Magnetic moments of V4Ni4Si7 (I4/mmm)

The starting structure is that of Ti4Ni4Si7 (I4/mmm), with Ti replaced by V.

Method
VASP relaxed the atoms and the lattice in PBE, with PBE PAW potentials (Si, V_pv, Ni_pv), a 520 eV cutoff, Gaussian smearing of 0.1 eV and 6×6×6 k-points along the computed cell's own vectors. The spins are collinear and spin–orbit coupling is left out, so no moment has an orbital part. An atom's moment is the part within a sphere round it, so the atoms' moments needn't add up to the cell's.

Computing times, on virtual CPUs of a shared server
Method | k-points | Work | Runs | Total CPU time
PBE (VASP) | 6×6×6 | 1 cell of 30 atoms, relaxed | 2 | 4.5 h
A total includes any relaxation, mostly from another method's geometry, and further runs for band edges, spin states, other properties or references, whose cells and meshes can differ.

The PBE formation energy is against the pure elements, each relaxed by the same method, and has no fitted corrections. In a test on known compounds, such values lay typically 0.05 eV per atom from measured enthalpies, and over 0.18 in one case of ten. It doesn't show whether the crystal is stable against other compounds.

Structure
The crystal is tetragonal (I4/mmm). Its 30-atom cell in extended XYZ format, in Å:
30
Lattice="0 0 -4.846 6.1649 -6.1649 -2.423 -6.1649 -6.1649 2.423" pbc="T T T"
Si 0 0 -3.641
Si 0 -8.861 0
Si 3.715 -3.715 -4.846
Si -2.45 -2.45 -2.423
Si -3.715 -3.715 0
Si 2.45 -2.45 -2.423
Si 2.696 -6.165 -2.423
Si -2.696 -6.165 -2.423
Si 0 0 -1.205
Si 0 -4.996 -2.423
Si -1.169 -6.165 0
Si 1.169 -6.165 -4.846
Si 0 -7.334 -2.423
Si 0 -3.469 0
V 0 -2.291 -2.423
V 4.553 -4.553 -2.423
V 3.873 -6.165 -4.846
V 0 -10.038 -2.423
V 1.612 -1.612 -4.846
V -4.553 -4.553 -2.423
V -1.612 -1.612 0
V -3.873 -6.165 0
Ni -1.858 -8.023 -3.635
Ni 1.858 -4.307 -3.635
Ni 1.858 -8.023 -1.212
Ni 1.858 -8.023 -3.635
Ni 1.858 -4.307 -1.212
Ni -1.858 -8.023 -1.212
Ni -1.858 -4.307 -3.635
Ni -1.858 -4.307 -1.212

Spin moments in μB, in the same order of atoms:
PBE: −0.01 0.00 0.00 0.00 0.00 0.00 0.00 0.00 −0.01 0.00 0.00 0.00 0.00 0.00 −0.03 0.33 −0.03 −0.03 0.33 0.33 0.33 −0.03 0.01 0.01 0.01 0.01 0.01 0.01 0.01 0.01

Results
Net spin moment of the 30-atom cell: PBE gives 1.36 μB
Formation energy: PBE gives −0.510 eV/atom
Volume: PBE gives 12.28 Å³ per atom

In PBE the state given has parallel spins, and no gap or one of under 0.1 eV. Its spins started with sizes of 2.5 μB on V and 1.5 μB on Ni. The crystal was relaxed from a start with parallel spins. No other order was tried, so the true one is left open. The relaxation kept the symmetry of the atoms and their starting spins. Any distortions of under 0.02 Å were then averaged out.